Relaxed structures from a DFT study of interstitial Ni in Pb2ZrTiO6 (R3m)

They can include metastable forms and reference structures, such as a clean host or a free molecule. Learned potentials proposed many of the starting structures, and made any amorphous part.

A periodic cell (NiO78Pb26Ti13Zr13, charge +4), relaxed in r2SCAN:
131
Lattice="11.4679 -3.3105 4.7477 8.6009 1.6552 -9.4954 2.867 8.2762 9.4954" pbc="T T T"
O 10.041 2.358 -7.55
Ti 8.559 1.642 -6.236
O 7.189 0.765 -5.305
O 10.05 0.777 -5.276
O 12.909 0.808 -5.313
O 15.756 0.758 -5.288
O 8.664 3.225 -5.224
Pb 11.431 3.261 -4.827
Zr 8.651 4.933 -4.036
Zr 11.424 -0.03 -3.852
Zr 17.154 -0.008 -3.885
O 13.068 -0.831 -2.87
O 18.789 -0.815 -2.854
O 11.566 1.737 -2.883
O 17.27 1.75 -2.891
O 5.811 1.82 -2.911
O 10.188 4.053 -2.922
O 15.789 -0.944 -2.766
O 7.265 4.139 -2.653
O 12.886 4.079 -2.731
Pb 14.153 1.693 -2.488
Pb 8.488 1.751 -2.508
Pb 11.354 6.61 -2.436
Ti 5.643 3.229 -1.566
Ti 14.282 -1.677 -1.504
Ti 11.406 3.276 -1.528
Ti 17.15 3.319 -1.516
O 7.085 2.27 -0.568
O 18.593 2.326 -0.558
O 9.98 2.404 -0.638
O 15.784 2.411 -0.553
O 4.29 2.514 -0.551
O 12.917 7.338 -0.605
O 2.92 -0.066 -0.493
O 14.416 -0.069 -0.503
O 12.839 2.386 -0.533
O 11.274 4.864 -0.456
O 9.989 7.299 -0.484
O 8.667 -0.14 -0.425
O 17.247 4.807 -0.371
Pb 17 0.115 -0.209
Pb 11.357 -0.018 -0.06
Pb 5.663 0.111 -0.067
Pb 14.301 5.13 -0.148
Pb 8.946 5.078 0.21
Zr 14.247 1.611 0.849
Zr 8.552 1.653 0.815
Zr 2.829 1.692 0.891
Zr 11.55 6.725 0.9
O 8.71 3.465 1.758
O 11.489 -1.612 1.858
O 4.434 0.83 1.899
O 10.14 0.788 1.895
O 15.927 0.842 1.862
O 2.86 3.426 1.882
O 14.429 3.381 1.855
Pb 16.713 3.55 1.934
O 15.782 5.656 1.911
O 7.405 5.828 1.861
O 13.072 5.75 1.867
O 18.789 5.761 1.885
O 11.535 8.388 1.922
O 7.183 0.726 1.97
O 12.87 0.681 1.954
O 20.002 3.221 2.04
O 10.103 5.704 1.988
Pb 14.082 -1.645 2.244
Pb 8.486 -1.459 2.234
Pb 8.447 8.377 2.241
Pb 5.616 3.389 2.267
Pb 11.394 3.35 2.3
Pb 14.267 8.448 2.301
Ni 18.751 2.374 3.127
Ti 11.41 0.016 3.249
Ti 20.087 5.044 3.189
Ti 5.707 0.023 3.269
Ti 8.574 4.994 3.322
Ti 14.269 5.002 3.278
O 18.685 3.96 4.099
O 7.179 4.092 4.148
O 12.838 -0.971 4.199
O 10.037 -0.894 4.174
O 17.43 1.603 4.18
O 10.008 4.018 4.184
O 4.303 4.054 4.18
O 12.898 4.104 4.156
O 15.768 4.054 4.158
O 5.812 1.597 4.285
O 11.533 1.574 4.271
O 8.691 6.528 4.334
O 20.089 6.497 4.296
O 14.414 6.568 4.255
Pb 11.435 -3.155 4.69
Pb 8.463 1.688 4.666
Pb 14.259 1.716 4.688
Pb 5.635 6.65 4.663
Pb 11.369 6.686 4.697
Pb 17.095 6.681 4.667
Zr 5.687 3.319 5.641
Zr 11.426 3.313 5.632
Zr 17.193 3.317 5.582
Zr 8.566 8.323 5.616
O 15.823 2.311 6.621
O 13.089 2.549 6.627
O 5.785 5.076 6.596
O 11.493 5.062 6.602
O 17.274 5.052 6.586
O 4.449 7.447 6.636
O 7.318 2.478 6.65
O 7.192 7.34 6.736
O 10.145 7.438 6.674
O 12.87 7.356 6.732
O 10.068 2.374 6.775
Pb 11.229 0.061 6.918
Pb 14.203 4.926 7.028
Pb 8.459 5.131 6.96
Ti 14.321 1.646 7.988
Ti 11.443 6.636 7.974
Ti 5.727 6.661 7.978
O 14.502 3.269 8.939
O 12.847 5.614 8.941
O 7.128 5.658 8.95
O 10.042 5.665 8.9
O 18.611 5.691 8.949
O 15.762 5.775 8.935
O 12.913 0.895 8.968
Pb 11.289 3.448 9.282
Zr 14.282 4.915 10.356
Zr 8.615 5.042 10.361
O 12.901 3.87 11.434
O 8.646 6.734 11.386

A periodic cell (NiO78Pb26Ti13Zr13), relaxed in r2SCAN:
131
Lattice="11.4679 -3.3105 4.7477 8.6009 1.6552 -9.4954 2.867 8.2762 9.4954" pbc="T T T"
O 10.002 2.264 -7.645
Ti 8.588 1.687 -6.244
O 15.745 0.748 -5.322
O 9.997 0.755 -5.317
O 7.13 0.949 -5.263
O 12.862 0.857 -5.306
O 8.746 3.338 -5.339
Pb 11.521 3.312 -4.808
Zr 17.2 -0.01 -3.864
Zr 8.636 4.979 -3.878
Zr 11.472 -0.011 -3.847
O 15.734 -1.01 -2.875
O 18.764 -0.808 -2.854
O 17.101 1.744 -2.876
O 11.393 1.77 -2.882
O 7.179 3.92 -2.948
O 10.202 4.214 -2.862
O 13.017 -0.813 -2.826
O 5.611 1.766 -2.768
O 12.9 4 -2.835
Pb 8.577 1.688 -2.464
Pb 14.353 1.683 -2.468
Pb 11.544 6.573 -2.457
Ti 14.318 -1.66 -1.514
Ti 11.501 3.291 -1.505
Ti 17.192 3.34 -1.49
Ti 5.745 3.37 -1.461
O 2.952 0.041 -0.597
O 8.602 0.019 -0.566
O 12.879 2.386 -0.577
O 10.027 2.536 -0.567
O 15.714 2.533 -0.593
O 11.609 4.955 -0.555
O 14.416 -0.038 -0.545
O 18.542 2.388 -0.54
O 7.185 2.516 -0.541
O 17.239 4.963 -0.538
O 9.976 7.362 -0.545
O 12.867 7.548 -0.541
O 4.341 2.675 -0.383
Pb 8.605 4.917 -0.099
Pb 14.301 4.971 -0.052
Pb 5.731 -0.021 -0.035
Pb 11.531 -0.042 -0.038
Pb 17.254 0.055 -0.029
Zr 8.665 1.606 0.844
Zr 2.856 1.669 0.883
Zr 14.361 1.657 0.85
Zr 11.456 6.646 0.877
Zr 17.204 6.611 0.871
Ni 4.166 4.047 0.983
O 14.244 3.417 1.843
O 7.342 5.82 1.85
O 11.516 -1.583 1.897
O 4.367 0.729 1.887
O 12.906 0.705 1.896
O 7.092 0.813 1.891
O 10.183 0.778 1.864
O 15.937 0.939 1.937
O 8.551 3.375 1.893
O 19.889 3.407 1.921
O 10.054 5.627 1.926
O 15.722 5.714 1.922
O 13.025 5.82 1.881
O 18.78 5.887 1.902
O 11.343 8.359 1.907
O 2.666 3.268 2.147
Pb 17.274 3.346 2.229
Pb 8.498 -1.768 2.297
Pb 14.138 -1.675 2.272
Pb 6.123 3.083 2.324
Pb 11.384 3.448 2.267
Pb 8.542 8.289 2.291
Pb 14.275 8.407 2.285
Ti 14.351 5.046 3.218
Ti 5.716 -0.052 3.262
Ti 11.411 -0.012 3.254
Ti 20.065 4.946 3.268
Ti 8.621 5.026 3.259
O 17.66 1.835 3.968
O 12.847 4.165 4.137
O 12.881 -0.866 4.206
O 10.02 -0.788 4.209
O 5.776 1.611 4.228
O 11.485 1.645 4.18
Pb 14.006 1.943 4.198
O 15.68 4.007 4.171
O 9.991 4.086 4.2
O 7.148 4.228 4.214
O 18.567 4.35 4.231
O 8.693 6.642 4.184
O 14.384 6.589 4.247
O 20.186 6.635 4.177
O 4.166 4.117 4.35
Pb 8.625 1.646 4.748
Pb 17.224 6.506 4.714
Pb 5.744 6.635 4.69
Pb 11.445 6.709 4.721
Zr 17.185 3.196 5.568
Zr 5.743 3.33 5.636
Zr 11.45 3.355 5.643
Zr 8.571 8.351 5.653
O 13.026 2.482 6.541
O 7.298 2.489 6.625
O 17.058 5.001 6.601
O 7.145 7.27 6.614
O 12.823 7.384 6.65
O 4.454 7.484 6.611
O 10.126 7.467 6.61
O 10.006 2.346 6.656
O 15.752 2.365 6.749
O 5.634 5.047 6.692
O 11.406 5.082 6.653
Pb 11.492 0.104 7.046
Pb 14.404 4.885 7.027
Pb 8.599 5.088 7.045
Ti 14.366 1.597 7.98
Ti 5.737 6.639 8.006
Ti 11.484 6.626 8.002
O 14.339 3.356 8.906
O 18.577 5.673 8.924
O 15.743 5.836 8.939
O 9.975 5.875 8.909
O 12.749 1.049 8.966
O 7.142 5.79 8.961
O 12.854 5.799 8.985
Pb 11.554 3.273 9.43
Zr 14.318 4.93 10.357
O 12.859 3.986 11.378
O 8.641 6.732 11.362
Pb 14.307 4.972 14.21

A periodic cell (NiO78Pb26Ti13Zr13, charge +1, atomic moments summing to 1 μB), relaxed in r2SCAN:
131
Lattice="11.4679 -3.3105 4.7477 8.6009 1.6552 -9.4954 2.867 8.2762 9.4954" pbc="T T T"
O 9.938 2.46 -7.608
Ti 8.599 1.645 -6.251
O 7.169 0.815 -5.326
O 12.904 0.833 -5.31
O 10.036 0.857 -5.303
O 15.788 0.873 -5.311
O 8.54 3.319 -5.315
Pb 11.531 3.289 -4.79
Zr 11.481 0.005 -3.86
Zr 17.211 0.013 -3.859
Zr 8.673 4.935 -3.884
O 12.972 -0.91 -2.875
O 18.712 -0.889 -2.869
O 15.666 -0.844 -2.874
O 5.762 1.793 -2.899
O 11.512 1.757 -2.864
O 17.234 1.77 -2.866
O 10.12 4.047 -2.852
O 12.805 4.125 -2.867
O 7.058 4.169 -2.882
Pb 14.348 1.669 -2.461
Pb 8.635 1.628 -2.436
Pb 11.52 6.634 -2.436
Ti 14.332 -1.66 -1.516
Ti 5.751 3.29 -1.503
Ti 11.468 3.325 -1.491
Ti 17.195 3.329 -1.518
O 2.802 0.006 -0.554
O 8.58 0.012 -0.557
O 14.291 -0.01 -0.571
O 4.342 2.396 -0.566
O 10.061 2.446 -0.558
O 7.189 2.494 -0.583
O 12.916 2.51 -0.571
O 15.77 2.462 -0.574
O 11.435 4.977 -0.571
O 12.921 7.415 -0.565
O 10.069 7.494 -0.563
O 18.621 2.518 -0.543
O 17.135 4.967 -0.539
Pb 11.448 0.024 -0.044
Pb 17.277 0.043 -0.047
Pb 5.754 0.053 -0.042
Pb 8.587 5.014 -0.04
Pb 14.378 4.993 -0.039
Zr 14.302 1.635 0.817
Zr 2.882 1.641 0.894
Zr 8.606 1.685 0.887
Zr 11.472 6.627 0.881
O 11.506 -1.541 1.889
O 4.363 0.74 1.893
O 10.082 0.748 1.9
O 7.059 0.827 1.875
O 12.77 0.822 1.858
O 15.788 0.767 1.94
O 2.869 3.397 1.919
O 8.587 3.436 1.869
O 14.333 3.378 1.915
O 20.102 3.419 1.861
Pb 17.68 3.544 1.884
O 7.218 5.746 1.858
O 12.953 5.685 1.873
O 9.923 5.782 1.874
O 15.652 5.797 1.873
O 18.709 5.754 1.873
O 11.511 8.38 1.884
Pb 8.58 -1.622 2.307
Pb 14.347 -1.635 2.326
Pb 5.753 3.381 2.297
Pb 11.521 3.36 2.312
Pb 8.562 8.271 2.302
Pb 14.358 8.322 2.316
Ni 15.704 2.452 3.089
Ti 11.429 0.001 3.227
Ti 8.592 4.984 3.237
Ti 14.317 5.013 3.249
Ti 5.742 0.025 3.256
Ti 20.122 5.008 3.269
O 18.665 4.126 4.14
O 10.043 -0.844 4.182
O 12.927 -0.769 4.186
O 17.155 1.608 4.231
O 5.699 1.673 4.188
O 11.47 1.656 4.202
O 7.155 4.141 4.167
O 4.3 4.173 4.207
O 10.011 4.154 4.176
O 12.866 4.159 4.185
O 15.719 4.161 4.205
O 8.56 6.633 4.181
O 14.288 6.64 4.179
O 20.041 6.642 4.188
Pb 11.489 -3.299 4.725
Pb 8.585 1.674 4.707
Pb 5.76 6.643 4.704
Pb 17.239 6.617 4.705
Pb 11.472 6.667 4.717
Pb 13.993 1.511 4.782
Zr 5.736 3.331 5.629
Zr 17.157 3.302 5.577
Zr 11.42 3.365 5.63
Zr 8.597 8.298 5.62
O 7.229 2.409 6.624
O 9.903 2.489 6.635
O 5.769 5.078 6.637
O 11.459 5.097 6.636
O 17.23 5.068 6.59
O 4.369 7.374 6.636
O 10.101 7.415 6.633
O 12.795 7.444 6.635
O 7.065 7.452 6.639
O 12.907 2.441 6.679
O 15.658 2.494 6.689
Pb 14.375 4.943 7.045
Pb 11.456 0.008 7.083
Pb 8.599 5.004 7.062
Ti 14.359 1.67 8.004
Ti 5.731 6.638 7.998
Ti 11.469 6.637 8.002
O 12.901 0.813 8.932
O 15.775 5.748 8.91
O 7.176 5.832 8.93
O 10.031 5.793 8.923
O 12.891 5.799 8.94
O 18.631 5.797 8.91
O 14.254 3.315 8.961
Pb 11.626 3.378 9.388
Zr 8.594 5.028 10.366
Zr 14.359 4.989 10.384
O 12.805 4.136 11.375
O 8.639 6.743 11.393

A periodic cell (NiO78Pb26Ti13Zr13, charge +3, atomic moments summing to 0.9 μB), relaxed in r2SCAN:
131
Lattice="11.4679 -3.3105 4.7477 8.6009 1.6552 -9.4954 2.867 8.2762 9.4954" pbc="T T T"
O 9.975 2.456 -7.619
Ti 8.663 1.639 -6.264
O 7.198 0.833 -5.32
O 10.074 0.838 -5.307
O 12.954 0.839 -5.293
O 15.827 0.865 -5.309
O 8.564 3.319 -5.333
Pb 11.612 3.301 -4.791
Zr 11.542 0.014 -3.854
Zr 17.272 0.015 -3.865
Zr 8.714 4.909 -3.893
O 13.017 -0.887 -2.851
O 15.714 -0.882 -2.896
O 18.735 -0.93 -2.869
O 5.66 1.834 -2.925
O 11.483 1.762 -2.861
O 7.1 4.107 -2.898
O 10.167 4.061 -2.858
O 12.858 4.104 -2.873
O 17.224 1.749 -2.844
Pb 8.794 1.612 -2.46
Pb 14.487 1.736 -2.521
Pb 11.634 6.624 -2.458
Ti 14.377 -1.658 -1.524
Ti 5.811 3.237 -1.545
Ti 11.517 3.343 -1.498
Ti 17.248 3.334 -1.502
O 2.829 0.002 -0.557
O 8.607 0.025 -0.556
O 4.372 2.399 -0.566
O 7.184 2.518 -0.553
O 10.087 2.462 -0.561
O 12.94 2.517 -0.565
O 15.782 2.48 -0.593
O 11.454 4.979 -0.576
O 12.955 7.407 -0.564
O 14.389 -0.042 -0.541
O 18.621 2.498 -0.506
O 17.165 4.965 -0.533
O 10.095 7.471 -0.539
Pb 5.845 0.049 -0.054
Pb 11.461 -0.013 -0.057
Pb 17.383 0.085 -0.126
Pb 8.699 5.047 -0.058
Pb 14.518 5.054 -0.115
Pb 0.091 0.01 -0.028
Zr 14.294 1.611 0.736
Zr 2.946 1.639 0.873
Zr 8.662 1.697 0.878
Zr 11.543 6.62 0.881
O 12.792 0.795 1.828
O 7.24 5.712 1.838
O 11.512 -1.559 1.907
O 4.375 0.72 1.916
O 10.106 0.742 1.912
O 7.091 0.824 1.865
O 2.829 3.418 1.883
O 8.596 3.426 1.882
O 20.075 3.397 1.856
O 13.013 5.615 1.86
O 18.72 5.695 1.865
O 9.97 5.765 1.869
O 15.694 5.773 1.858
O 11.547 8.361 1.893
O 15.791 0.907 2.012
O 14.442 3.278 1.997
Pb 17.791 3.598 1.957
Pb 8.68 -1.563 2.296
Pb 14.402 -1.631 2.315
Pb 11.553 3.337 2.312
Pb 5.9 3.379 2.271
Pb 8.67 8.329 2.285
Pb 14.462 8.397 2.302
Ni 15.738 2.451 3.064
Ti 11.5 0.006 3.225
Ti 8.653 5.001 3.232
Ti 14.31 5.051 3.22
Ti 5.804 0.034 3.253
Ti 20.204 5.025 3.279
O 17.072 1.67 4.122
O 15.742 4.003 4.11
O 18.698 4.12 4.138
O 10.09 -0.824 4.195
O 12.982 -0.74 4.185
O 5.756 1.67 4.186
O 11.557 1.669 4.194
O 4.3 4.142 4.215
O 10.038 4.128 4.171
O 7.177 4.165 4.16
O 12.894 4.18 4.181
O 8.607 6.628 4.186
O 14.388 6.599 4.216
O 20.094 6.645 4.17
Pb 8.652 1.671 4.715
Pb 5.845 6.662 4.681
Pb 11.508 6.707 4.729
Pb 17.292 6.678 4.693
Pb 14.04 1.537 4.844
Zr 5.795 3.341 5.612
Zr 17.221 3.317 5.589
Zr 11.445 3.391 5.623
Zr 8.635 8.314 5.606
O 7.263 2.399 6.621
O 12.957 2.441 6.622
O 9.956 2.46 6.639
O 5.766 5.066 6.646
O 17.173 5.065 6.562
O 4.407 7.37 6.639
O 7.111 7.425 6.633
O 10.123 7.436 6.628
O 12.828 7.461 6.634
O 15.689 2.46 6.669
O 11.465 5.106 6.652
Pb 14.433 4.981 7.042
Pb 11.557 0.019 7.064
Pb 8.661 5.051 7.056
Ti 14.436 1.674 8.008
Ti 5.773 6.646 7.984
Ti 11.507 6.637 8.012
O 12.897 0.855 8.916
O 14.273 3.321 8.94
O 18.647 5.732 8.876
O 7.182 5.786 8.933
O 10.034 5.838 8.924
O 15.801 5.76 8.915
O 12.917 5.816 8.953
Pb 11.721 3.316 9.352
Zr 8.64 5.038 10.37
Zr 14.406 4.983 10.384
O 12.845 4.084 11.365
O 8.654 6.739 11.405

A periodic cell (NiO36Pb12Ti6Zr6, charge +2), relaxed in r2SCAN:
61
Lattice="5.7339 -6.621 -4.7477 -2.867 8.2762 -4.7477 5.7339 6.621 4.7477" pbc="T T T"
O 4.33 2.245 -7.559
Ti 2.865 1.715 -6.344
O 4.343 0.733 -5.28
O 7.17 5.636 -5.339
O 1.487 5.742 -5.294
O 4.385 5.744 -5.275
O 5.804 -1.773 -5.194
O 2.946 3.209 -5.23
Pb 5.59 3.487 -4.935
Pb 3.21 -1.715 -4.675
Zr 5.772 0.108 -3.897
Zr 2.771 4.902 -3.903
Pb 5.282 6.808 -2.993
O 7.375 -0.835 -2.874
O 5.896 1.824 -2.872
O 4.459 4.143 -2.872
O 2.892 6.714 -2.926
O 7.352 9.097 -2.881
O 3.021 -3.236 -2.814
O 1.676 -0.794 -2.834
O 1.56 9.101 -2.831
O 4.447 -0.926 -2.744
O 1.456 4.017 -2.72
O 7.235 4.176 -2.721
O 8.556 6.575 -2.744
O 4.326 9.023 -2.742
Pb 2.624 1.617 -2.578
Pb 5.596 -3.191 -2.505
Pb 8.532 1.843 -2.496
Pb -0.1 6.741 -2.502
Ni 7.241 5.746 -1.684
Ti 8.58 -1.633 -1.594
Ti 0.005 3.344 -1.566
Ti 5.671 3.261 -1.557
Ti 2.821 -1.657 -1.506
Ti 2.836 8.273 -1.526
O 1.397 2.291 -0.576
O 7.204 2.413 -0.56
O 10.094 2.363 -0.588
O 5.957 4.93 -0.579
O 1.492 7.316 -0.601
O 4.273 7.34 -0.552
O 7.239 7.307 -0.633
O 3.063 -0.059 -0.491
O 4.383 2.508 -0.474
O 4.398 12.4 -0.49
O 8.737 -0.118 -0.448
O 2.963 9.81 -0.438
Pb 5.486 -0.007 -0.213
Pb 2.767 5.089 -0.198
Pb 5.565 9.852 -0.198
Zr 2.91 11.596 0.707
Zr 2.798 1.648 0.817
Zr 8.537 1.689 0.841
Zr 5.72 6.569 0.78
O 5.881 8.318 1.794
O 2.928 3.352 1.889
O 4.373 5.607 1.921
O 4.44 10.648 1.883
Pb 5.459 3.312 2.098
Pb 5.556 6.799 4.501

A periodic cell (NiO78Pb26Ti13Zr13, charge +2), relaxed in r2SCAN:
131
Lattice="11.4679 -3.3105 4.7477 8.6009 1.6552 -9.4954 2.867 8.2762 9.4954" pbc="T T T"
O 9.997 2.402 -7.576
Ti 8.552 1.675 -6.23
O 7.159 0.825 -5.312
O 10.016 0.816 -5.288
O 15.737 0.804 -5.294
O 12.87 0.884 -5.297
O 8.622 3.297 -5.266
Pb 11.46 3.31 -4.791
Zr 8.641 4.966 -3.993
Zr 11.404 0.011 -3.853
Zr 17.131 0.007 -3.877
O 13.026 -0.817 -2.879
O 18.756 -0.79 -2.864
O 5.806 1.835 -2.87
O 11.5 1.761 -2.85
O 17.237 1.755 -2.873
O 10.155 4.106 -2.879
O 15.737 -0.915 -2.799
O 12.857 4.062 -2.832
O 7.174 4.207 -2.726
Pb 14.186 1.698 -2.477
Pb 8.511 1.74 -2.42
Pb 11.392 6.675 -2.426
Ti 14.279 -1.636 -1.508
Ti 5.656 3.283 -1.537
Ti 11.439 3.324 -1.516
Ti 17.146 3.368 -1.53
O 18.604 2.416 -0.57
O 12.885 2.453 -0.576
O 10.056 7.446 -0.558
O 12.93 7.438 -0.552
O 2.91 0.022 -0.54
O 8.653 -0.019 -0.527
O 14.38 -0.007 -0.545
O 7.126 2.413 -0.537
O 10.017 2.517 -0.549
O 15.791 2.461 -0.532
O 4.292 2.568 -0.531
O 17.244 4.914 -0.465
O 11.515 4.957 -0.526
Pb 17.023 0.165 -0.146
Pb 14.141 5.103 -0.118
Pb 11.35 -0.031 -0.042
Pb 5.647 0.104 -0.037
Pb 8.87 4.851 0.116
Zr 14.225 1.646 0.868
Zr 2.817 1.715 0.901
Zr 8.551 1.659 0.891
Zr 11.445 6.715 0.905
Pb 16.694 3.584 1.82
O 11.498 -1.589 1.878
O 7.135 0.708 1.93
O 10.107 0.741 1.884
O 12.813 0.729 1.918
O 15.859 0.829 1.859
O 4.415 0.862 1.889
O 14.293 3.426 1.86
O 2.842 3.453 1.895
O 7.297 5.782 1.913
O 13.01 5.821 1.882
O 15.696 5.752 1.891
O 18.743 5.806 1.867
O 11.479 8.423 1.904
O 19.973 3.311 1.991
O 8.639 3.37 1.965
O 10.044 5.72 1.981
Pb 14.11 -1.62 2.281
Pb 8.458 -1.515 2.281
Pb 5.649 3.431 2.288
Pb 8.446 8.343 2.289
Pb 14.226 8.378 2.302
Pb 11.385 3.38 2.355
Ni 18.678 2.468 3.063
Ti 20.082 5.046 3.213
Ti 5.676 0.048 3.267
Ti 11.403 0.029 3.263
Ti 8.549 5.017 3.3
Ti 14.272 5.022 3.277
O 17.354 1.676 4.139
O 18.683 4.033 4.115
O 12.853 -0.872 4.199
O 10.018 -0.842 4.186
O 11.468 1.646 4.22
O 5.792 1.66 4.227
O 4.303 4.123 4.179
O 10.014 4.132 4.237
O 15.73 4.145 4.174
O 7.166 4.155 4.222
O 12.863 4.175 4.179
O 14.382 6.64 4.219
O 20.076 6.576 4.237
O 8.639 6.622 4.258
Pb 11.416 -3.199 4.719
Pb 8.492 1.709 4.675
Pb 14.283 1.737 4.708
Pb 5.668 6.687 4.687
Pb 11.351 6.656 4.698
Pb 17.065 6.654 4.678
Zr 11.415 3.339 5.648
Zr 17.213 3.326 5.574
Zr 5.703 3.355 5.635
Zr 8.57 8.362 5.62
O 15.771 2.361 6.58
O 7.277 2.465 6.642
O 13.054 2.547 6.623
O 5.746 5.084 6.648
O 11.478 5.081 6.641
O 17.241 5.073 6.587
O 4.404 7.445 6.641
O 10.004 2.388 6.699
O 7.136 7.377 6.66
O 10.1 7.424 6.654
O 12.823 7.39 6.68
Pb 11.215 0.038 6.961
Pb 14.218 4.943 7.037
Pb 8.473 5.167 6.988
Ti 14.304 1.67 7.992
Ti 5.708 6.684 7.998
Ti 11.436 6.658 7.982
O 14.448 3.329 8.905
O 12.868 5.74 8.945
O 7.167 5.797 8.924
O 10.043 5.767 8.936
O 15.76 5.809 8.935
O 18.601 5.755 8.945
O 12.916 0.918 8.982
Pb 11.292 3.451 9.363
Zr 14.285 4.948 10.354
Zr 8.561 5.06 10.361
O 12.838 3.947 11.36
O 8.583 6.757 11.397

A periodic cell (NiO36Pb12Ti6Zr6, charge +4), relaxed in r2SCAN:
61
Lattice="5.7339 -6.621 -4.7477 -2.867 8.2762 -4.7477 5.7339 6.621 4.7477" pbc="T T T"
O 4.358 2.41 -7.619
O 1.639 2.578 -7.614
Ti 2.854 1.717 -6.261
O 4.341 0.828 -5.352
O 5.937 -1.646 -5.294
O 3.07 3.36 -5.326
O 1.367 5.679 -5.305
O 7.124 5.693 -5.296
O 4.3 5.984 -5.239
Pb 5.612 3.298 -4.954
Pb -2.554 8.259 -4.694
Zr 5.579 -0.061 -3.956
Zr 2.845 5.021 -3.885
Zr 8.643 4.973 -3.922
O 4.356 8.885 -2.959
O 1.613 -0.763 -2.914
O 5.646 1.758 -2.906
O 7.295 3.809 -2.905
O 1.503 3.886 -2.857
O -1.155 4.308 -2.911
O 4.516 4.253 -2.876
O 8.681 6.746 -2.885
O 4.287 -0.982 -2.812
O 7.308 -0.59 -2.832
Pb 7.875 1.663 -2.759
O 2.757 6.707 -2.792
O 1.62 9.216 -2.815
Pb -0.142 6.67 -2.607
Pb 5.597 6.741 -2.64
Pb 5.654 -3.343 -2.484
Pb 2.791 1.674 -2.484
Ti 0.103 3.393 -1.581
Ti 8.616 -1.717 -1.498
Ti 2.888 -1.595 -1.537
Ti 5.619 3.379 -1.543
Ti 2.903 8.344 -1.543
O 7.125 2.316 -0.67
O 10.054 2.436 -0.71
O 4.357 7.372 -0.661
O 8.854 0.044 -0.613
O 1.423 2.418 -0.569
O 4.283 2.572 -0.582
O 3.17 10 -0.631
O 4.273 12.546 -0.588
O 2.936 -0.002 -0.507
O 5.949 4.924 -0.533
O 7.22 7.572 -0.532
O 1.605 7.699 -0.281
Pb 5.691 10.041 -0.18
Pb 5.698 0.047 -0.113
Pb 8.464 4.897 -0.143
Pb 2.764 5.19 -0.118
Zr 5.812 6.638 0.709
Zr 8.628 1.669 0.807
Zr 2.942 1.778 0.866
O 8.499 3.403 1.824
O 2.804 3.555 1.861
O 5.585 8.331 1.917
O 4.32 5.925 1.996
Pb 5.808 3.388 2.282
Ni 4.303 7.517 2.987

A periodic cell (NiO78Pb26Ti13Zr13, charge +4), relaxed in r2SCAN:
131
Lattice="11.4679 -3.3105 4.7477 8.6009 1.6552 -9.4954 2.867 8.2762 9.4954" pbc="T T T"
O 10.01 2.417 -7.563
Ti 8.619 1.652 -6.226
O 9.993 0.742 -5.283
O 15.711 0.752 -5.305
O 7.149 0.861 -5.319
O 12.841 0.969 -5.288
O 8.682 3.305 -5.276
Pb 11.399 3.269 -4.779
Zr 11.51 0.002 -3.869
Zr 17.171 -0.031 -3.881
Zr 8.582 5.004 -3.852
O 15.774 -1.089 -2.861
O 13.122 -0.737 -2.888
O 18.78 -0.749 -2.858
O 17.077 1.716 -2.861
O 11.354 1.719 -2.83
O 5.685 1.762 -2.847
O 7.156 3.995 -2.829
O 12.853 3.972 -2.844
O 10.138 4.15 -2.849
Pb 8.554 1.821 -2.476
Pb 14.249 1.707 -2.435
Pb 11.443 6.667 -2.437
Ti 14.408 -1.587 -1.525
Ti 5.701 3.313 -1.492
Ti 11.448 3.328 -1.486
Ti 17.15 3.302 -1.488
O 18.556 2.368 -0.557
O 4.254 2.516 -0.588
O 17.289 4.955 -0.553
O 10.028 7.395 -0.581
O 12.872 7.504 -0.555
O 2.963 -0.006 -0.495
O 8.768 -0.023 -0.549
O 14.408 -0.04 -0.523
O 7.119 2.402 -0.545
O 12.827 2.394 -0.523
O 9.984 2.586 -0.536
O 15.705 2.556 -0.519
O 11.54 4.963 -0.533
Pb 11.429 0.063 -0.077
Pb 8.68 4.955 -0.063
Pb 5.624 0.068 -0.048
Pb 17.196 0.064 -0.033
Pb 14.308 4.98 -0.02
Zr 8.551 1.639 0.865
Zr 2.838 1.714 0.885
Zr 14.309 1.681 0.916
Zr 11.479 6.633 0.9
Zr 17.183 6.652 0.884
O 11.359 -1.554 1.843
O 2.836 3.542 1.824
O 12.898 0.641 1.893
O 7.13 0.686 1.903
O 4.437 0.944 1.895
O 10.222 0.938 1.86
O 15.912 0.866 1.888
O 8.588 3.392 1.895
O 19.958 3.431 1.895
O 15.757 5.609 1.856
O 9.996 5.698 1.886
O 7.313 5.794 1.885
O 13.043 5.849 1.949
O 18.775 5.874 1.885
O 11.402 8.408 1.877
O 14.2 3.393 1.985
Pb 11.265 3.234 2.174
Pb 17.144 3.374 2.223
Pb 8.581 -1.683 2.295
Pb 14.312 -1.608 2.286
Pb 5.722 3.282 2.316
Pb 8.611 8.292 2.31
Pb 14.3 8.314 2.294
Ti 5.704 -0.008 3.237
Ti 11.463 -0.028 3.223
Ti 8.561 4.979 3.225
Ti 20.097 4.973 3.235
Ti 14.367 5.005 3.256
O 10.043 4.099 4.143
O 15.808 4.104 4.143
O 14.583 6.675 4.147
O 12.851 -0.909 4.176
O 9.993 -0.718 4.181
O 17.246 1.629 4.226
O 5.879 1.667 4.189
O 11.662 1.677 4.162
O 4.247 4.036 4.166
O 7.127 4.23 4.207
O 18.642 4.25 4.219
O 8.678 6.598 4.223
O 20.226 6.642 4.153
O 13.046 4.373 4.506
Pb 14.218 1.795 4.63
Pb 11.342 6.622 4.594
Pb 17.122 6.625 4.636
Pb 11.446 -3.295 4.709
Pb 8.418 1.545 4.669
Pb 5.961 6.539 4.877
Zr 11.281 3.204 5.55
Zr 17.297 3.266 5.495
Zr 5.685 3.279 5.63
Zr 8.631 8.332 5.631
O 9.944 2.296 6.647
O 11.345 5 6.63
O 5.704 5.057 6.632
O 12.967 7.087 6.551
O 4.452 7.481 6.634
O 10.241 7.501 6.617
O 7.261 2.496 6.65
O 15.753 2.603 6.745
O 13.01 2.65 6.657
O 17.041 4.982 6.692
O 7.18 7.318 6.664
Pb 13.576 4.951 6.752
Pb 11.301 -0.108 7.052
Pb 8.484 4.91 7.07
Ni 15.745 4.178 7.747
Ti 14.294 1.569 7.985
Ti 11.346 6.686 8.014
Ti 5.707 6.656 8.053
O 12.829 5.621 8.842
O 15.771 5.704 8.817
O 14.538 3.333 8.884
O 7.111 5.707 8.94
O 18.623 5.719 8.949
O 12.876 0.939 8.964
O 9.97 5.904 8.956
Pb 11.399 3.342 9.433
Zr 14.339 4.966 10.351
O 12.898 3.977 11.329
O 8.436 6.734 11.411
